Crystal record: MgCrFeO4 (C2/c)

The starting structure is Materials Project mp-1222047.

Method
VASP relaxed the atoms and the lattice in PBE+U, with PBE PAW potentials (O, Mg, Cr_pv, Fe_pv), a 520 eV cutoff, Gaussian smearing of 0.05 eV, U = 3.7 eV on Cr d, U = 5.3 eV on Fe d and 5×5×5 k-points along the computed cell's own vectors. r2SCAN was run once at that geometry, with no U, from the same starting spins. Its potential for Cr has the 3p shell in the core. The spins are collinear and spin–orbit coupling is left out, so no moment has an orbital part. An atom's moment is the part within a sphere round it, so the atoms' moments needn't add up to the cell's. In a test, such moments on V to Ni lay typically 0.2 to 0.4 μB from measured ordered moments. In a test, a search of spin orders like the one below ended with antiparallel spins for three in four known antiferromagnets, and with parallel ones for seven in eight ferromagnets.

Computing times, on virtual CPUs of a shared Intel Xeon server
Method | k-points | Work | Runs | Total CPU time
PBE+U (VASP) | 5×5×5 | 1 cell of 14 atoms, relaxed | 7 | 2.1 h
r2SCAN (VASP) | 5×5×5 | 1 cell of 14 atoms, fixed geometry | 1 | 37 min
A total includes any relaxation, mostly from another method's geometry, and further runs for band edges, spin states, other properties or references, whose cells and meshes can differ.

The relaxed crystal lies within 0.1 Å of the higher symmetry Imma. In a test of crystals so near a higher symmetry, about one in twenty had stopped over 1 meV per atom short of its minimum. The PBE+U formation energy is against the pure elements, each relaxed by the same method but with no U on Cr or Fe. It includes the fitted corrections of Wang et al. (2021) that the Materials Project uses: −0.687 eV for each O, −1.999 eV for each Cr and −2.256 eV for each Fe. In a test on known compounds, such values lay typically 0.05 eV per atom from measured enthalpies, and over 0.18 in one case of ten. It doesn't show whether the crystal is stable against other compounds.

Structure
The crystal is monoclinic (C2/c). Its 14-atom cell in fractional coordinates:
a, b, c = 6.008, 6.008, 6.019 Å; α, β, γ = 119.9°, 120.15°, 89.85°
O 0.259 0.7382 0.978
O 0.2602 0.281 0.522
O 0.2585 0.74 0.5214
O 0.7186 0.7371 0.9786
O 0.741 0.2618 0.022
O 0.7398 0.719 0.478
O 0.7415 0.26 0.4786
O 0.2814 0.2629 0.0214
Mg 0.1241 0.8741 0.25
Mg 0.8759 0.1259 0.75
Cr 0.5 0.5 0
Cr 0 0.5 0.5
Fe 0.5 0.5 0.5
Fe 0.5 0 0

Spin moments in μB, in the same order of atoms:
PBE+U: −0.09 0.09 0.01 −0.01 −0.09 0.09 0.01 −0.01 0.00 0.00 2.93 −2.93 4.30 −4.30
r2SCAN: −0.11 0.11 0.00 0.00 −0.11 0.11 0.00 0.00 0.00 0.00 2.85 −2.85 4.13 −4.13

Results
Net spin moment of the 14-atom cell: PBE+U gives 0.00 μB, r2SCAN gives 0.00 μB
Formation energy: PBE+U gives −2.374 eV/atom
Volume: PBE+U gives 10.98 Å³ per atom

In PBE+U the state given has antiparallel spins that cancel, and a gap at the computed k-points. Its spins started with sizes of 4 μB on Cr and 5 μB on Fe. The crystal was first relaxed from a start with parallel spins, and two other patterns of signs were then tried at that geometry. The lower lay 18 meV per atom of Cr or Fe below the first state, so it was relaxed in its turn and is the one given. The first had parallel spins, with a net moment of 16.00 μB for this cell. An order that wasn't tried may lie lower. The relaxation kept the symmetry of the atoms and their starting spins. Any distortions of under 0.02 Å were then averaged out. The crystal started in the space group Imma and ended in C2/c. That change may belong to this one state at 0 K, and need not be seen in a sample.